Crystal record: Pd14Ni6Bi6Sb (R-3)

The starting structure is that of Pd20Sb7 (R-3), with the Pd on one of its sites replaced by Ni, and the Sb on one of its sites replaced by Bi.

VASP relaxed the atoms and the lattice in PBE, with PBE PAW potentials (Ni_pv, Pd, Sb, Bi), a 520 eV cutoff, Gaussian smearing of 0.1 eV and 4×4×4 k-points along the computed cell's own vectors. The spins are collinear and spin–orbit coupling is left out, so no moment has an orbital part. An atom's moment is the part within a sphere round it, so the atoms' moments needn't add up to the cell's.

Computing times, on virtual CPUs of a shared Intel Xeon server
Method | k-points | Work | Runs | Total CPU time
PBE (VASP) | 4×4×4 | 1 cell of 27 atoms, relaxed | 5 | 8.1 h
A total includes any relaxation, mostly from another method's geometry, and further runs for band edges, spin states, other properties or references, whose cells and meshes can differ.

A machine-learned potential finds that the relaxed structure, once disturbed, distorts and gains about 45 meV per atom or more. The PBE formation energy is against the pure elements, each relaxed by the same method, and has no fitted corrections. In a test on known compounds, such values lay typically 0.05 eV per atom from measured enthalpies, and over 0.18 in one case of ten. It doesn't show whether the crystal is stable against other compounds.

The crystal is trigonal (R-3). Its 27-atom cell in extended XYZ format, in Å:
27
Lattice="5.9673 3.4452 3.7188 -5.9673 3.4452 3.7188 0 -6.8904 3.7188" pbc="T T T"
Ni -1.468 2.162 6.2
Ni 2.607 0.19 6.2
Ni -1.139 -2.353 6.2
Ni 1.468 -2.162 4.957
Ni -2.607 -0.19 4.957
Ni 1.139 2.353 4.957
Pd 0 0 6.939
Pd 0 0 4.217
Pd 4.378 -1.644 5.285
Pd -3.613 -2.97 5.285
Pd -0.766 4.614 5.285
Pd -4.378 1.644 5.871
Pd 3.613 2.97 5.871
Pd 0.766 -4.614 5.871
Pd -1.723 -4.945 4.446
Pd -3.421 3.964 4.446
Pd 5.144 0.981 4.446
Pd 1.723 4.945 6.71
Pd 3.421 -3.964 6.71
Pd -5.144 -0.981 6.71
Sb 0 0 0
Bi -1.574 2.112 3.591
Bi 2.616 0.307 3.591
Bi -1.042 -2.419 3.591
Bi 1.574 -2.112 7.565
Bi -2.616 -0.307 7.565
Bi 1.042 2.419 7.565

Spin moments in μB, in the same order of atoms:
PBE: 0.00 0.00 0.00 0.00 0.00 0.00 0.00 0.00 0.00 0.00 0.00 0.00 0.00 0.00 0.00 0.00 0.00 0.00 0.00 0.00 0.00 0.00 0.00 0.00 0.00 0.00 0.00

Property | Method and value
Net spin moment of the 27-atom cell | PBE gives 0.00 μB
Formation energy | PBE gives −0.092 eV/atom
Volume | PBE gives 16.99 Å³ per atom

In PBE the state given has no atom with a moment of 0.1 μB or more, and no gap or one of under 0.1 eV. Its spins started with sizes of 1.5 μB on Ni. The crystal was first relaxed from a start with parallel spins, and two other patterns of signs were then tried at that geometry. Both ended with much the same moments as the first. An order that wasn't tried may lie lower. The relaxation kept the symmetry of the atoms and their starting spins. Any distortions of under 0.02 Å were then averaged out.